Computed properties of VRuGa (P63/mmc)

VRuGa was derived from VNiGa (P63/mmc) by replacing Ni by Ru.

Our DFT code relaxed the cell in r2SCAN, with our DFT code's soft PAW datasets, plane waves to 500 eV, Gaussian smearing of 0.1 eV. A copy was also relaxed with the hybrid HSE06 (our DFT code), PBEsol (our DFT code) and the machine-learned potential PET-OMat-S.

Computing times, on virtual CPUs of a shared AMD EPYC server
Method | k-points | One run
r2SCAN (our DFT code) | 10×10×7 | 22 s on 1 CPU
PBEsol (our DFT code) | 10×10×7 | 15 s on 1 CPU
rMS-RPBEl (VASP) | 10×10×7 | not given
r2SCAN+rVV10 (our DFT code) | 10×10×7 | 18 s on 1 CPU
HSE06 (our DFT code) | 8×8×6 | 32 s on 4 CPUs
PET-OMat-S | n/a | under 1 s on 1 CPU
One run is the wall time to compute the 6-atom cell from scratch, at fixed geometry with those k-points, plus any analysis of its bands, orbitals and charges, which differs between methods.

A machine-learned potential finds that this structure, once disturbed, distorts and gains at least 55 meV per atom. HSE06 tends to make a metal's bands too wide and its moments too large, so a GGA is often nearer to measurement. The density of states is a broadened average over interpolated bands, and can be 20% or more from the value at the Fermi level itself.

data_VRuGa
_symmetry_space_group_name_H-M 'P63/mmc'
_symmetry_Int_Tables_number 194
_cell_length_a 4.311
_cell_length_b 4.311
_cell_length_c 5.06
_cell_angle_alpha 90
_cell_angle_beta 90
_cell_angle_gamma 120
loop_
_atom_site_label
_atom_site_fract_x
_atom_site_fract_y
_atom_site_fract_z
V1 0 0 0
Ru1 0.3333 0.6667 0.25
Ga1 0.6667 0.3333 0.25

At 0 K, PBEsol finds it unstable, with imaginary vibration at the zone centre (down to 105i cm⁻¹).

Property | r2SCAN | HSE06 | PBEsol | PET-OMat-S
Formation energy (eV/atom) | −0.324 | −0.386 | −0.286 | −0.244
Volume per atom (Å³) | 13.58 | 13.46 | 13.39 | 13.91
Bulk modulus (GPa) | 217 | 224 | 221 | 198
Density of states at E_F (states/eV per atom) | 0.66 | 0.47 | 0.72 | n/a
Shear modulus (GPa) | 53 | 55 | 55 | 33
Highest phonon at Γ (cm⁻¹) | n/a | 277 | 277 | 276

It has no band gap in r2SCAN, and the states at the Fermi level are mainly V d and Ru d. It has none in HSE06 either.